Relaxed structures: CoPtNi2Si5

In CoPtNi2Si5, one Si atom in 20 (site 5 of 5) was replaced by Zn, Ge or As. All runs used one cell of 36 atoms, in which the atoms and the lattice relaxed.

CoPtNi2Si5 (P3m1), relaxed in HSE06:
{"group": "P3m1", "cell": {"a": 3.711, "c": 9.982}, "sites": [["Co", "1c", "2/3", "1/3", 0.633], ["Ni", "1a", 0, 0, 0.3309], ["Ni", "1b", "1/3", "2/3", 0.0228], ["Pt", "1b", "1/3", "2/3", 0.772], ["Si", "1a", 0, 0, 0.0978], ["Si", "1a", 0, 0, 0.5765], ["Si", "1b", "1/3", "2/3", 0.2503], ["Si", "1c", "2/3", "1/3", 0.4171], ["Si", "1c", "2/3", "1/3", 0.8996]]}

Zn substituting for Si (site 5 of 5) in CoPtNi2Si5 (P3m1), 1 in 20, relaxed in r2SCAN:
{"group": "P3m1", "cell": {"a": 7.499, "c": 9.863}, "sites": [["Co", "1c", "2/3", "1/3", 0.3623], ["Co", "3d", 0.1676, 0.3353, 0.3605], ["Ni", "1a", 0, 0, 0.6616], ["Ni", "1b", "1/3", "2/3", 0.9777], ["Ni", "3d", 0.0003, 0.5001, 0.6673], ["Ni", "3d", 0.3504, 0.1752, 0.9842], ["Pt", "1b", "1/3", "2/3", 0.2303], ["Pt", "3d", 0.3298, 0.1649, 0.2354], ["Si", "1a", 0, 0, 0.4207], ["Si", "1b", "1/3", "2/3", 0.7481], ["Si", "1c", "2/3", "1/3", 0.107], ["Si", "1c", "2/3", "1/3", 0.5852], ["Si", "3d", 0.0002, 0.5001, 0.4247], ["Si", "3d", 0.0012, 0.5006, 0.9018], ["Si", "3d", 0.1665, 0.3329, 0.5827], ["Si", "3d", 0.167, 0.3341, 0.092], ["Si", "3d", 0.3316, 0.1658, 0.751], ["Zn", "1a", 0, 0, 0.9083]]}

Zn substituting for Si (site 5 of 5) in CoPtNi2Si5 (P3m1), 1 in 20, relaxed in PBEsol:
{"group": "P3m1", "cell": {"a": 7.495, "c": 9.833}, "sites": [["Co", "1c", "2/3", "1/3", 0.362], ["Co", "3d", 0.1675, 0.335, 0.36], ["Ni", "1a", 0, 0, 0.6603], ["Ni", "1b", "1/3", "2/3", 0.9783], ["Ni", "3d", 0.0002, 0.5001, 0.6666], ["Ni", "3d", 0.3497, 0.1748, 0.9845], ["Pt", "1b", "1/3", "2/3", 0.2308], ["Pt", "3d", 0.3304, 0.1652, 0.2359], ["Si", "1a", 0, 0, 0.4183], ["Si", "1b", "1/3", "2/3", 0.7479], ["Si", "1c", "2/3", "1/3", 0.1079], ["Si", "1c", "2/3", "1/3", 0.5854], ["Si", "3d", 0.0003, 0.5001, 0.4221], ["Si", "3d", 0.001, 0.5005, 0.9025], ["Si", "3d", 0.1666, 0.3332, 0.5826], ["Si", "3d", 0.1666, 0.3333, 0.0953], ["Si", "3d", 0.331, 0.1655, 0.7508], ["Zn", "1a", 0, 0, 0.9081]]}

Zn substituting for Si (site 5 of 5) in CoPtNi2Si5 (P3m1), 1 in 20, relaxed in HSE06:
{"group": "P3m1", "cell": {"a": 7.47, "c": 9.924}, "sites": [["Co", "1c", "2/3", "1/3", 0.3639], ["Co", "3d", 0.1681, 0.3363, 0.3687], ["Ni", "1a", 0, 0, 0.6644], ["Ni", "1b", "1/3", "2/3", 0.9745], ["Ni", "3d", 0.0002, 0.5001, 0.6656], ["Ni", "3d", 0.3579, 0.179, 0.9799], ["Pt", "1b", "1/3", "2/3", 0.2276], ["Pt", "3d", 0.3225, 0.1613, 0.2302], ["Si", "1a", 0, 0, 0.4168], ["Si", "1b", "1/3", "2/3", 0.746], ["Si", "1c", "2/3", "1/3", 0.1223], ["Si", "1c", "2/3", "1/3", 0.585], ["Si", "3d", 0.0031, 0.5016, 0.8982], ["Si", "3d", 0.1657, 0.3314, 0.5853], ["Si", "3d", 0.1687, 0.3374, 0.0986], ["Si", "3d", 0.3328, 0.1664, 0.7488], ["Si", "3d", 0.5009, 0.0018, 0.4202], ["Zn", "1a", 0, 0, 0.9125]]}

Ge substituting for Si (site 5 of 5) in CoPtNi2Si5 (P3m1), 1 in 20, relaxed in r2SCAN:
{"group": "P3m1", "cell": {"a": 7.479, "c": 9.954}, "sites": [["Co", "1c", "2/3", "1/3", 0.3625], ["Co", "3d", 0.1669, 0.3337, 0.3641], ["Ge", "1a", 0, 0, 0.9065], ["Ni", "1a", 0, 0, 0.6663], ["Ni", "1b", "1/3", "2/3", 0.9776], ["Ni", "3d", 0.0003, 0.5002, 0.6677], ["Ni", "3d", 0.343, 0.1715, 0.9798], ["Pt", "1b", "1/3", "2/3", 0.2301], ["Pt", "3d", 0.3307, 0.1653, 0.2303], ["Si", "1a", 0, 0, 0.4243], ["Si", "1b", "1/3", "2/3", 0.7487], ["Si", "1c", "2/3", "1/3", 0.1025], ["Si", "1c", "2/3", "1/3", 0.5818], ["Si", "3d", 0.0009, 0.5004, 0.9013], ["Si", "3d", 0.1667, 0.3333, 0.5826], ["Si", "3d", 0.1684, 0.3368, 0.1006], ["Si", "3d", 0.3359, 0.168, 0.7488], ["Si", "3d", 0.5002, 0.0004, 0.4247]]}

Ge substituting for Si (site 5 of 5) in CoPtNi2Si5 (P3m1), 1 in 20, relaxed in PBEsol:
{"group": "P3m1", "cell": {"a": 7.478, "c": 9.916}, "sites": [["Co", "1c", "2/3", "1/3", 0.3615], ["Co", "3d", 0.1669, 0.3337, 0.3636], ["Ge", "1a", 0, 0, 0.9081], ["Ni", "1a", 0, 0, 0.6657], ["Ni", "1b", "1/3", "2/3", 0.9782], ["Ni", "3d", 0.0003, 0.5002, 0.6668], ["Ni", "3d", 0.3434, 0.1717, 0.9803], ["Pt", "1b", "1/3", "2/3", 0.2312], ["Pt", "3d", 0.3304, 0.1652, 0.2312], ["Si", "1a", 0, 0, 0.4215], ["Si", "1b", "1/3", "2/3", 0.7483], ["Si", "1c", "2/3", "1/3", 0.1047], ["Si", "1c", "2/3", "1/3", 0.5816], ["Si", "3d", 0.001, 0.5005, 0.9022], ["Si", "3d", 0.1666, 0.3332, 0.5827], ["Si", "3d", 0.1683, 0.3367, 0.1026], ["Si", "3d", 0.3358, 0.1679, 0.7485], ["Si", "3d", 0.5003, 0.0005, 0.4217]]}

Ge substituting for Si (site 5 of 5) in CoPtNi2Si5 (P3m1), 1 in 20, relaxed in HSE06:
{"group": "P3m1", "cell": {"a": 7.447, "c": 9.985}, "sites": [["Co", "1c", "2/3", "1/3", 0.3646], ["Co", "3d", 0.167, 0.334, 0.3678], ["Ge", "1a", 0, 0, 0.9071], ["Ni", "1a", 0, 0, 0.667], ["Ni", "1b", "1/3", "2/3", 0.9763], ["Ni", "3d", 0.0004, 0.5002, 0.6676], ["Ni", "3d", 0.3444, 0.1722, 0.9781], ["Pt", "1b", "1/3", "2/3", 0.2287], ["Pt", "3d", 0.3288, 0.1644, 0.2285], ["Si", "1a", 0, 0, 0.4223], ["Si", "1b", "1/3", "2/3", 0.7481], ["Si", "1c", "2/3", "1/3", 0.1076], ["Si", "1c", "2/3", "1/3", 0.5819], ["Si", "3d", 0.0013, 0.5006, 0.9006], ["Si", "3d", 0.1665, 0.3331, 0.5833], ["Si", "3d", 0.1685, 0.337, 0.1024], ["Si", "3d", 0.336, 0.168, 0.7483], ["Si", "3d", 0.5004, 0.0009, 0.4223]]}

As substituting for Si (site 5 of 5) in CoPtNi2Si5 (P3m1), 1 in 20, relaxed in r2SCAN:
{"group": "P3m1", "cell": {"a": 7.48, "c": 9.98}, "sites": [["As", "1a", 0, 0, 0.9066], ["Co", "1c", "2/3", "1/3", 0.3615], ["Co", "3d", 0.166, 0.3319, 0.3659], ["Ni", "1a", 0, 0, 0.67], ["Ni", "1b", "1/3", "2/3", 0.9773], ["Ni", "3d", 0.0006, 0.5003, 0.6672], ["Ni", "3d", 0.3421, 0.171, 0.9776], ["Pt", "1b", "1/3", "2/3", 0.2315], ["Pt", "3d", 0.3315, 0.1657, 0.2282], ["Si", "1a", 0, 0, 0.4274], ["Si", "1b", "1/3", "2/3", 0.7485], ["Si", "1c", "2/3", "1/3", 0.0978], ["Si", "1c", "2/3", "1/3", 0.5801], ["Si", "3d", 0.001, 0.5005, 0.9007], ["Si", "3d", 0.1665, 0.3331, 0.5835], ["Si", "3d", 0.1699, 0.3397, 0.1056], ["Si", "3d", 0.3395, 0.1697, 0.747], ["Si", "3d", 0.5003, 0.0007, 0.4242]]}

As substituting for Si (site 5 of 5) in CoPtNi2Si5 (P3m1), 1 in 20, relaxed in PBEsol:
{"group": "P3m1", "cell": {"a": 7.483, "c": 9.926}, "sites": [["As", "1a", 0, 0, 0.9086], ["Co", "1c", "2/3", "1/3", 0.3598], ["Co", "3d", 0.1662, 0.3324, 0.3653], ["Ni", "1a", 0, 0, 0.6696], ["Ni", "1b", "1/3", "2/3", 0.9782], ["Ni", "3d", 0.0006, 0.5003, 0.6662], ["Ni", "3d", 0.3427, 0.1714, 0.9786], ["Pt", "1b", "1/3", "2/3", 0.2329], ["Pt", "3d", 0.3302, 0.1651, 0.2296], ["Si", "1a", 0, 0, 0.424], ["Si", "1b", "1/3", "2/3", 0.7479], ["Si", "1c", "2/3", "1/3", 0.1015], ["Si", "1c", "2/3", "1/3", 0.5798], ["Si", "3d", 0.0012, 0.5006, 0.902], ["Si", "3d", 0.1664, 0.3328, 0.5837], ["Si", "3d", 0.1697, 0.3394, 0.1062], ["Si", "3d", 0.3394, 0.1697, 0.7468], ["Si", "3d", 0.5005, 0.001, 0.4208]]}

As substituting for Si (site 5 of 5) in CoPtNi2Si5 (P3m1), 1 in 20, relaxed in HSE06:
{"group": "P3m1", "cell": {"a": 7.434, "c": 10.044}, "sites": [["As", "1a", 0, 0, 0.906], ["Co", "1c", "2/3", "1/3", 0.3656], ["Co", "3d", 0.1657, 0.3313, 0.3685], ["Ni", "1a", 0, 0, 0.6713], ["Ni", "1b", "1/3", "2/3", 0.9757], ["Ni", "3d", 0.0006, 0.5003, 0.6676], ["Ni", "3d", 0.342, 0.171, 0.976], ["Pt", "1b", "1/3", "2/3", 0.2292], ["Pt", "3d", 0.3334, 0.1667, 0.2259], ["Si", "1a", 0, 0, 0.4275], ["Si", "1b", "1/3", "2/3", 0.7481], ["Si", "1c", "2/3", "1/3", 0.0981], ["Si", "1c", "2/3", "1/3", 0.5806], ["Si", "3d", 0.0012, 0.5006, 0.8997], ["Si", "3d", 0.1666, 0.3331, 0.5831], ["Si", "3d", 0.1692, 0.3384, 0.1083], ["Si", "3d", 0.339, 0.1695, 0.7473], ["Si", "3d", 0.5001, 0.0002, 0.423]]}
